Relaxed structures: Cd3Hg2Te5

In Cd3Hg2Te5, every Te atom was replaced by S or Se. Each began in the structure of Cd3Hg2Te5, and the atoms and the lattice relaxed within its symmetry.

Cd3Hg2Te5 (I-4m2), relaxed in r2SCAN (our DFT code):
{"group": "I-4m2", "cell": {"a": 4.652, "c": 32.687}, "sites": [["Cd", "2b", 0, 0, 0.5], ["Cd", "4e", 0, 0, 0.0999], ["Hg", "4e", 0, 0, 0.3001], ["Te", "2c", 0, 0.5, 0.25], ["Te", "4f", 0, 0.5, 0.0499], ["Te", "4f", 0, 0.5, 0.6496]]}

Cd3Hg2Te5 (I-4m2), relaxed in MS1 (VASP):
{"group": "I-4m2", "cell": {"a": 4.632, "c": 32.547}, "sites": [["Cd", "2b", 0, 0, 0.5], ["Cd", "4e", 0, 0, 0.1008], ["Hg", "4e", 0, 0, 0.2995], ["Te", "2c", 0, 0.5, 0.25], ["Te", "4f", 0, 0.5, 0.0504], ["Te", "4f", 0, 0.5, 0.6509]]}

Cd3Hg2Te5 (I-4m2), relaxed in HSE06 (our DFT code):
{"group": "I-4m2", "cell": {"a": 4.642, "c": 32.806}, "sites": [["Cd", "2b", 0, 0, 0.5], ["Cd", "4e", 0, 0, 0.1001], ["Hg", "4e", 0, 0, 0.2999], ["Te", "2c", 0, 0.5, 0.25], ["Te", "4f", 0, 0.5, 0.05], ["Te", "4f", 0, 0.5, 0.65]]}

Cd3Hg2Te5 (I-4m2), relaxed in PBEsol0+SOC (our DFT code):
{"group": "I-4m2", "cell": {"a": 4.568, "c": 32.305}, "sites": [["Cd", "2b", 0, 0, 0.5], ["Cd", "4e", 0, 0, 0.1004], ["Hg", "4e", 0, 0, 0.2997], ["Te", "2c", 0, 0.5, 0.25], ["Te", "4f", 0, 0.5, 0.0502], ["Te", "4f", 0, 0.5, 0.6505]]}

Cd3Hg2S5 (I-4m2), relaxed in r2SCAN (our DFT code):
{"group": "I-4m2", "cell": {"a": 4.175, "c": 29.433}, "sites": [["Cd", "2b", 0, 0, 0.5], ["Cd", "4e", 0, 0, 0.0992], ["Hg", "4e", 0, 0, 0.3006], ["S", "2c", 0, 0.5, 0.25], ["S", "4f", 0, 0.5, 0.0496], ["S", "4f", 0, 0.5, 0.6486]]}

Cd3Hg2S5 (I-4m2), relaxed in HSE06 (our DFT code):
{"group": "I-4m2", "cell": {"a": 4.173, "c": 29.488}, "sites": [["Cd", "2b", 0, 0, 0.5], ["Cd", "4e", 0, 0, 0.0994], ["Hg", "4e", 0, 0, 0.3005], ["S", "2c", 0, 0.5, 0.25], ["S", "4f", 0, 0.5, 0.0497], ["S", "4f", 0, 0.5, 0.649]]}

Cd3Hg2Se5 (I-4m2), relaxed in r2SCAN (our DFT code):
{"group": "I-4m2", "cell": {"a": 4.356, "c": 30.697}, "sites": [["Cd", "2b", 0, 0, 0.5], ["Cd", "4e", 0, 0, 0.0993], ["Hg", "4e", 0, 0, 0.3006], ["Se", "2c", 0, 0.5, 0.25], ["Se", "4f", 0, 0.5, 0.0496], ["Se", "4f", 0, 0.5, 0.6487]]}

Cd3Hg2Se5 (I-4m2), relaxed in MS1 (VASP):
{"group": "I-4m2", "cell": {"a": 4.365, "c": 30.749}, "sites": [["Cd", "2b", 0, 0, 0.5], ["Cd", "4e", 0, 0, 0.0997], ["Hg", "4e", 0, 0, 0.3002], ["Se", "2c", 0, 0.5, 0.25], ["Se", "4f", 0, 0.5, 0.0499], ["Se", "4f", 0, 0.5, 0.6496]]}

Cd3Hg2Se5 (I-4m2), relaxed in HSE06 (our DFT code):
{"group": "I-4m2", "cell": {"a": 4.355, "c": 30.778}, "sites": [["Cd", "2b", 0, 0, 0.5], ["Cd", "4e", 0, 0, 0.0995], ["Hg", "4e", 0, 0, 0.3004], ["Se", "2c", 0, 0.5, 0.25], ["Se", "4f", 0, 0.5, 0.0498], ["Se", "4f", 0, 0.5, 0.6492]]}

Cd3Hg2Se5 (I-4m2), relaxed in PBEsol0+SOC (our DFT code):
{"group": "I-4m2", "cell": {"a": 4.29, "c": 30.303}, "sites": [["Cd", "2b", 0, 0, 0.5], ["Cd", "4e", 0, 0, 0.0998], ["Hg", "4e", 0, 0, 0.3001], ["Se", "2c", 0, 0.5, 0.25], ["Se", "4f", 0, 0.5, 0.0499], ["Se", "4f", 0, 0.5, 0.6497]]}
